Trigonal Ga5Al3N3SbAs4 from first principles

Ga5Al3N3SbAs4 was built from Ga5Al3P3As5 (P3m1; itself made from GaAs by substitution) by replacing P by N, then replacing 20% of the As by Sb in an ordered pattern.

LDA: plane-wave DFT (VASP), gave the structure
SevenNet-0: machine-learned potential, relaxed for itself

Computing times, on virtual CPUs of a shared server
Method | k-points | One run
LDA (VASP) | 10×10×1 | 4.2 min on 2 CPUs
SevenNet-0 | n/a | under 1 s on 1 CPU
One run is the wall time to compute the 16-atom cell from scratch, at fixed geometry with those k-points, plus any analysis of its bands, orbitals and charges, which differs between methods.

A machine-learned potential finds that this structure, once disturbed, distorts and gains at least 76 meV per atom.

The crystal is trigonal (P3m1). Its primitive cell in extended XYZ format, in Å:
16
Lattice="3.6857 0 0 -1.8429 3.1919 0 0 0 24.6815" pbc="T T T"
Al 0 2.128 6.434
Al 1.843 1.064 15.589
Al 0 2.128 0.04
N 0 2.128 1.924
N 0 2.128 15.16
N 1.843 1.064 17.435
Ga 1.843 1.064 2.307
Ga 0 2.128 13.218
Ga 1.843 1.064 9.824
Ga 0 2.128 17.888
Ga 1.843 1.064 21.295
Sb 1.843 1.064 5.017
As 0 2.128 8.849
As 1.843 1.064 12.227
As 0 2.128 20.329
As 1.843 1.064 23.696

At 0 K, SevenNet-0 finds it unstable, with imaginary vibration in a supercell of 64 atoms (down to 40i cm⁻¹).

Property | Method and value
Formation energy (eV/atom) | LDA gives −0.246, SevenNet-0 gives −0.200
Volume per atom (Å³) | LDA gives 18.15, SevenNet-0 gives 19.37
Bulk modulus (GPa) | SevenNet-0 gives 65

It has no band gap in LDA.